Relaxed structures: La2Au3Cu

In La2Au3Cu, one Au atom in 12 (next to 3 Au) was replaced by Ni, Cd or Pt. All runs used one cell of 24 atoms, in which the atoms and the lattice relaxed.

La2Au3Cu (Pmm2), relaxed in PBEsol:
{"group": "Pmm2", "cell": {"a": 3.711, "b": 4.554, "c": 8.018}, "sites": [["Au", "1c", 0.5, 0, 0.3553], ["Au", "1d", 0.5, 0.5, 0.163], ["Au", "1d", 0.5, 0.5, 0.8202], ["Cu", "1c", 0.5, 0, 0.6745], ["La", "1a", 0, 0, 0.9998], ["La", "1b", 0, 0.5, 0.5039]]}

La2Au3Cu (Pmm2), relaxed in r2SCAN+rVV10:
{"group": "Pmm2", "cell": {"a": 3.765, "b": 4.568, "c": 8.051}, "sites": [["Au", "1c", 0.5, 0, 0.3563], ["Au", "1d", 0.5, 0.5, 0.1627], ["Au", "1d", 0.5, 0.5, 0.8193], ["Cu", "1c", 0.5, 0, 0.6749], ["La", "1a", 0, 0, 0.9997], ["La", "1b", 0, 0.5, 0.5038]]}

La2Au3Cu (Pmm2), relaxed in HSE06:
{"group": "Pmm2", "cell": {"a": 3.799, "b": 4.598, "c": 8.153}, "sites": [["Au", "1c", 0.5, 0, 0.3543], ["Au", "1d", 0.5, 0.5, 0.1631], ["Au", "1d", 0.5, 0.5, 0.8218], ["Cu", "1c", 0.5, 0, 0.673], ["La", "1a", 0, 0, 0.0014], ["La", "1b", 0, 0.5, 0.5032]]}

Ni substituting for Au (next to 3 Au) in La2Au3Cu (Pmm2), 1 in 12, relaxed in r2SCAN:
{"group": "Fmm2", "cell": {"a": 9.078, "b": 15.318, "c": 16.044}, "sites": [["Au", "4a", 0, 0, 0.459], ["Au", "4a", 0, 0, 0.7912], ["Au", "4a", 0, 0, 0.9655], ["Au", "8b", 0.25, 0.25, 0.1954], ["Au", "8c", 0, 0.2462, 0.7933], ["Au", "8c", 0, 0.2481, 0.965], ["Au", "8d", 0.2334, 0, 0.2031], ["Cu", "8b", 0.25, 0.25, 0.0366], ["Cu", "8d", 0.2473, 0, 0.5407], ["La", "8c", 0, 0.123, 0.6227], ["La", "8c", 0, 0.125, 0.1245], ["La", "16e", 0.2423, 0.1234, 0.3726], ["Ni", "4a", 0, 0, 0.2979]]}

Ni substituting for Au (next to 3 Au) in La2Au3Cu (Pmm2), 1 in 12, relaxed in PBEsol:
{"group": "Fmm2", "cell": {"a": 9.04, "b": 14.914, "c": 15.896}, "sites": [["Au", "4a", 0, 0, 0.4588], ["Au", "4a", 0, 0, 0.7911], ["Au", "4a", 0, 0, 0.9649], ["Au", "8b", 0.25, 0.25, 0.1963], ["Au", "8c", 0, 0.245, 0.7931], ["Au", "8c", 0, 0.2469, 0.9647], ["Au", "8d", 0.2353, 0, 0.2033], ["Cu", "8b", 0.25, 0.25, 0.0368], ["Cu", "8d", 0.2476, 0, 0.5404], ["La", "8c", 0, 0.1232, 0.6224], ["La", "8c", 0, 0.1249, 0.1251], ["La", "16e", 0.2418, 0.1237, 0.3726], ["Ni", "4a", 0, 0, 0.2969]]}

Ni substituting for Au (next to 3 Au) in La2Au3Cu (Pmm2), 1 in 12, relaxed in r2SCAN+rVV10:
{"group": "Fmm2", "cell": {"a": 9.058, "b": 15.14, "c": 15.967}, "sites": [["Au", "4a", 0, 0, 0.4589], ["Au", "4a", 0, 0, 0.7912], ["Au", "4a", 0, 0, 0.9654], ["Au", "8b", 0.25, 0.25, 0.1957], ["Au", "8c", 0, 0.2457, 0.7932], ["Au", "8c", 0, 0.2476, 0.965], ["Au", "8d", 0.2342, 0, 0.2032], ["Cu", "8b", 0.25, 0.25, 0.0366], ["Cu", "8d", 0.2474, 0, 0.5405], ["La", "8c", 0, 0.1229, 0.6226], ["La", "8c", 0, 0.125, 0.1248], ["La", "16e", 0.2423, 0.1235, 0.3727], ["Ni", "4a", 0, 0, 0.2974]]}

Ni substituting for Au (next to 3 Au) in La2Au3Cu (Pmm2), 1 in 12, relaxed in HSE06:
{"group": "Fmm2", "cell": {"a": 9.11, "b": 15.238, "c": 16.207}, "sites": [["Au", "4a", 0, 0, 0.4594], ["Au", "4a", 0, 0, 0.7913], ["Au", "4a", 0, 0, 0.9637], ["Au", "8b", 0.25, 0.25, 0.1967], ["Au", "8c", 0, 0.2447, 0.7932], ["Au", "8c", 0, 0.2471, 0.9636], ["Au", "8d", 0.2355, 0, 0.2032], ["Cu", "8b", 0.25, 0.25, 0.0377], ["Cu", "8d", 0.2486, 0, 0.541], ["La", "8c", 0, 0.1238, 0.6231], ["La", "8c", 0, 0.1249, 0.1254], ["La", "16e", 0.24, 0.1233, 0.3715], ["Ni", "4a", 0, 0, 0.2984]]}

Cd substituting for Au (next to 3 Au) in La2Au3Cu (Pmm2), 1 in 12, relaxed in r2SCAN:
{"group": "Fmm2", "cell": {"a": 9.165, "b": 15.232, "c": 16.257}, "sites": [["Au", "4a", 0, 0, 0.4624], ["Au", "4a", 0, 0, 0.7924], ["Au", "4a", 0, 0, 0.965], ["Au", "8b", 0.25, 0.25, 0.1968], ["Au", "8c", 0, 0.2404, 0.2935], ["Au", "8c", 0, 0.2451, 0.4651], ["Au", "8d", 0.2466, 0, 0.1974], ["Cd", "4a", 0, 0, 0.2929], ["Cu", "8b", 0.25, 0.25, 0.0383], ["Cu", "8d", 0.2482, 0, 0.5382], ["La", "8c", 0, 0.1245, 0.6238], ["La", "8c", 0, 0.1272, 0.1187], ["La", "16e", 0.2398, 0.1271, 0.8775]]}

Cd substituting for Au (next to 3 Au) in La2Au3Cu (Pmm2), 1 in 12, relaxed in PBEsol:
{"group": "Fmm2", "cell": {"a": 9.119, "b": 14.808, "c": 16.12}, "sites": [["Au", "4a", 0, 0, 0.4624], ["Au", "4a", 0, 0, 0.7921], ["Au", "4a", 0, 0, 0.9644], ["Au", "8b", 0.25, 0.25, 0.1976], ["Au", "8c", 0, 0.2394, 0.2932], ["Au", "8c", 0, 0.2435, 0.4645], ["Au", "8d", 0.2469, 0, 0.1981], ["Cd", "4a", 0, 0, 0.2929], ["Cu", "8b", 0.25, 0.25, 0.0385], ["Cu", "8d", 0.2484, 0, 0.5383], ["La", "8c", 0, 0.1247, 0.6243], ["La", "8c", 0, 0.1273, 0.1183], ["La", "16e", 0.239, 0.1273, 0.8774]]}

Cd substituting for Au (next to 3 Au) in La2Au3Cu (Pmm2), 1 in 12, relaxed in r2SCAN+rVV10:
{"group": "Fmm2", "cell": {"a": 9.145, "b": 15.038, "c": 16.185}, "sites": [["Au", "4a", 0, 0, 0.4624], ["Au", "4a", 0, 0, 0.7922], ["Au", "4a", 0, 0, 0.9648], ["Au", "8b", 0.25, 0.25, 0.1971], ["Au", "8c", 0, 0.24, 0.2933], ["Au", "8c", 0, 0.2444, 0.465], ["Au", "8d", 0.2464, 0, 0.1978], ["Cd", "4a", 0, 0, 0.293], ["Cu", "8b", 0.25, 0.25, 0.0383], ["Cu", "8d", 0.2482, 0, 0.5383], ["La", "8c", 0, 0.1245, 0.6241], ["La", "8c", 0, 0.1272, 0.1186], ["La", "16e", 0.2396, 0.1272, 0.8773]]}

Cd substituting for Au (next to 3 Au) in La2Au3Cu (Pmm2), 1 in 12, relaxed in HSE06:
{"group": "Fmm2", "cell": {"a": 9.196, "b": 15.158, "c": 16.423}, "sites": [["Au", "4a", 0, 0, 0.4613], ["Au", "4a", 0, 0, 0.7923], ["Au", "4a", 0, 0, 0.9636], ["Au", "8b", 0.25, 0.25, 0.1979], ["Au", "8c", 0, 0.2399, 0.2933], ["Au", "8c", 0, 0.244, 0.4637], ["Au", "8d", 0.2472, 0, 0.1984], ["Cd", "4a", 0, 0, 0.2926], ["Cu", "8b", 0.25, 0.25, 0.0393], ["Cu", "8d", 0.2482, 0, 0.5391], ["La", "8c", 0, 0.1246, 0.6245], ["La", "8c", 0, 0.1272, 0.1187], ["La", "16e", 0.2385, 0.1273, 0.8768]]}

Pt substituting for Au (next to 3 Au) in La2Au3Cu (Pmm2), 1 in 12, relaxed in r2SCAN:
{"group": "Fmm2", "cell": {"a": 9.123, "b": 15.249, "c": 16.159}, "sites": [["Au", "4a", 0, 0, 0.4672], ["Au", "4a", 0, 0, 0.7943], ["Au", "4a", 0, 0, 0.9656], ["Au", "8b", 0.25, 0.25, 0.196], ["Au", "8c", 0, 0.2439, 0.7939], ["Au", "8c", 0, 0.2466, 0.9654], ["Au", "8d", 0.2486, 0, 0.1971], ["Cu", "8b", 0.25, 0.25, 0.0372], ["Cu", "8d", 0.249, 0, 0.0381], ["La", "8c", 0, 0.1238, 0.1264], ["La", "8c", 0, 0.1249, 0.6225], ["La", "16e", 0.2404, 0.1233, 0.3724], ["Pt", "4a", 0, 0, 0.2967]]}

Pt substituting for Au (next to 3 Au) in La2Au3Cu (Pmm2), 1 in 12, relaxed in PBEsol:
{"group": "Fmm2", "cell": {"a": 9.087, "b": 14.841, "c": 16.007}, "sites": [["Au", "4a", 0, 0, 0.4662], ["Au", "4a", 0, 0, 0.7941], ["Au", "4a", 0, 0, 0.9652], ["Au", "8b", 0.25, 0.25, 0.1969], ["Au", "8c", 0, 0.2431, 0.7936], ["Au", "8c", 0, 0.2452, 0.965], ["Au", "8d", 0.2494, 0, 0.1978], ["Cu", "8b", 0.25, 0.25, 0.0373], ["Cu", "8d", 0.2492, 0, 0.0381], ["La", "8c", 0, 0.1238, 0.1269], ["La", "8c", 0, 0.125, 0.6222], ["La", "16e", 0.2402, 0.1236, 0.3725], ["Pt", "4a", 0, 0, 0.2955]]}

Pt substituting for Au (next to 3 Au) in La2Au3Cu (Pmm2), 1 in 12, relaxed in r2SCAN+rVV10:
{"group": "Fmm2", "cell": {"a": 9.11, "b": 15.065, "c": 16.074}, "sites": [["Au", "4a", 0, 0, 0.4668], ["Au", "4a", 0, 0, 0.7943], ["Au", "4a", 0, 0, 0.9657], ["Au", "8b", 0.25, 0.25, 0.1963], ["Au", "8c", 0, 0.2435, 0.7938], ["Au", "8c", 0, 0.246, 0.9654], ["Au", "8d", 0.2493, 0, 0.1972], ["Cu", "8b", 0.25, 0.25, 0.0371], ["Cu", "8d", 0.2491, 0, 0.0379], ["La", "8c", 0, 0.1238, 0.1268], ["La", "8c", 0, 0.125, 0.6224], ["La", "16e", 0.2405, 0.1234, 0.3725], ["Pt", "4a", 0, 0, 0.2959]]}

Pt substituting for Au (next to 3 Au) in La2Au3Cu (Pmm2), 1 in 12, relaxed in HSE06:
{"group": "Fmm2", "cell": {"a": 9.163, "b": 15.184, "c": 16.294}, "sites": [["Au", "4a", 0, 0, 0.4659], ["Au", "4a", 0, 0, 0.794], ["Au", "4a", 0, 0, 0.9642], ["Au", "8b", 0.25, 0.25, 0.1972], ["Au", "8c", 0, 0.2433, 0.7935], ["Au", "8c", 0, 0.2458, 0.964], ["Au", "8d", 0.2489, 0, 0.1982], ["Cu", "8b", 0.25, 0.25, 0.0381], ["Cu", "8d", 0.2489, 0, 0.039], ["La", "8c", 0, 0.1237, 0.1274], ["La", "8c", 0, 0.1249, 0.6226], ["La", "16e", 0.2389, 0.1232, 0.3715], ["Pt", "4a", 0, 0, 0.2964]]}
